Crystal record: TaNb3V2C3 (Cm)

The starting structure is that of Nb2C (P-3m1), with 1/6 of the Nb replaced by Ta and 1/3 of the Nb replaced by V in one ordered arrangement.

How was it computed?
VASP relaxed the cell in PBEsol, with PBE PAW potentials (C, V_sv, Nb_sv, Ta_pv), a 520 eV cutoff, Gaussian smearing of 0.1 eV. A copy was also relaxed with the machine-learned potential MACE-MPA-0.

Computing times, on virtual CPUs of a shared server
Method | k-points | One run
PBEsol (VASP) | 11×11×5 | 4.6 min on 8 CPUs
MACE-MPA-0 | n/a | under 1 s on 1 CPU
One run is the wall time to compute the 9-atom cell from scratch, at fixed geometry with those k-points, plus any analysis of its bands, orbitals and charges, which differs between methods.

The density of states is a broadened average over interpolated bands, and can be 20% or more from the value at the Fermi level itself. The formation energy's elemental references include diamond-cubic C.

Where are the atoms?
The crystal is monoclinic (Cm). Its primitive cell in extended XYZ format, in Å:
9
Lattice="0 -3.0617 0 -1.3838 1.5308 -5.1763 7.2399 0 0" pbc="T T T"
C 7.187 0 -0.038
C 1.87 -1.531 -1.764
C 3.926 0 -3.489
V 3.835 -1.531 -4.866
V -0.15 -1.531 -1.411
Nb 1.803 0 -3.274
Nb 2.073 0 -0.292
Nb 4.081 -1.531 -1.904
Ta 6.039 0 -3.667

What does the calculation predict?
Method | Formation energy (eV/atom) | Volume per atom (Å³) | Bulk modulus (GPa) | Density of states at E_F (states/eV per atom)
PBEsol | −0.519 | 12.75 | n/a | 0.40
MACE-MPA-0 | −0.502 | 13.08 | 240 | n/a

It has no band gap in PBEsol, and the states at the Fermi level are mainly V d and Nb d.

What is known of its stability?
At 0 K, MACE-MPA-0 finds no imaginary vibration in a supercell of 72 atoms.